Tetragonal Ir2RhCu from first principles

The starting structure is a calculated one from the Alexandria database (agm003177423).

The geometry is from r2SCAN (our DFT code, 500 eV cutoff) under symmetry constraints. Values from PBEsol (our DFT code) follow a separate relaxation.

Computing times, on virtual CPUs of a shared AMD EPYC server
Method | k-points | One run
r2SCAN (our DFT code) | 13×13×5 | 44 s on 1 CPU
PBEsol (our DFT code) | 13×13×5 | 21 s on 1 CPU
r2SCAN+SOC (VASP) | 13×13×5 | not given
MS1 (VASP) | 13×13×5 | not given
TPSS (VASP) | 13×13×5 | not given
HSE06 (our DFT code) | 11×11×4 | 78 s on 2 CPUs
PBEsol+DMFT (w2dynamics) | 22×22×8 | not given
One run is the wall time to compute the 4-atom cell from scratch, at fixed geometry with those k-points, plus any analysis of its bands, orbitals and charges, which differs between methods. DMFT's k-points and times are for primitive cells, which can have fewer atoms, and one run covers its bands and all the iterations of its loop.

The plasma energy is the unscreened one, from the bands' slopes on the Fermi surface, which was sampled on a fine grid of its own, and not on the k-mesh. It is not the plasmon's energy, which is shifted by transitions between bands. Among metals that have been measured, Drude fits to optical data mostly come within 10% of such values for simple and noble metals. They are up to about 40% lower for transition metals and their compounds, and lower still for strongly correlated ones. The mean over directions is a root mean square. Spin-orbit coupling can matter with Ir: in tests on metals with 5d elements, it lowered the plasma energy by 5% typically and 17% at most. The product ρλ of resistivity and mean free path follows from the Fermi surface alone, which was sampled on a fine grid of its own, and not on the k-mesh. It assumes one mean free path λ for all electrons, and gives neither ρ nor λ by itself. The smaller it is, the less resistivity a thin film's or wire's surfaces add. As a guide to real films it is rough: among metals that have been measured, fits to resistivity against thickness match it for some, and are larger for most, at times tenfold. The mean over directions is a harmonic one. Spin-orbit coupling can matter with Ir: in tests on W and Pt, it raised ρλ by 10 to 25%. The resistivity is only the part that phonons cause in a perfect, ordered crystal, by the Boltzmann equation with harmonic phonons and no thermal expansion. In tests, half of 74 compounds measured 1.1 to 2 times r2SCAN's value, or 1.2 to 2.1 times PBEsol's, in part from their defects. A quarter measured more, carbides often several times as much, and a few about a third less than was computed. Spin-orbit coupling is left out, and can matter with Ir: in tests with Ta, W, Re, Ir and Pt, leaving it out put the resistivity 4 to 36% low. The mean over directions is the inverse of the mean conductivity, and is near a polycrystal's value.

Property | r2SCAN | PBEsol
Volume per atom (Å³) | 13.48 | 13.32
Resistivity from phonons at 300 K (mean over directions), in μΩ cm | 7.00 | 6.66
Drude plasma energy (mean over directions), in eV | 6.41 | 6.45
Resistivity times mean free path, ρλ (mean over directions), in 10⁻¹⁶ Ω m² | 7.10 | 6.89

It has no band gap in r2SCAN, and the states at the Fermi level are mainly Ir d and Rh d. It has none in HSE06 either. Dynamical mean-field theory (PBEsol+DMFT in w2dynamics; U = 4.5 eV and J = 0.67 eV on Rh d) describes the paramagnet at 600 K. Such results depend on U and J. The paramagnet is a Fermi liquid. It has a mass enhancement of 1.1 and no large unscreened d moment.

At 0 K, r2SCAN finds no imaginary vibration in a supercell of 200 atoms.

data_Ir2RhCu
_symmetry_space_group_name_H-M 'P4mm'
_symmetry_Int_Tables_number 99
_cell_length_a 2.714
_cell_length_b 2.714
_cell_length_c 7.318
_cell_angle_alpha 90
_cell_angle_beta 90
_cell_angle_gamma 90
loop_
_atom_site_label
_atom_site_fract_x
_atom_site_fract_y
_atom_site_fract_z
Cu1 0.5 0.5 0.2459
Rh1 0 0 0.0012
Ir1 0 0 0.4925
Ir2 0.5 0.5 0.7458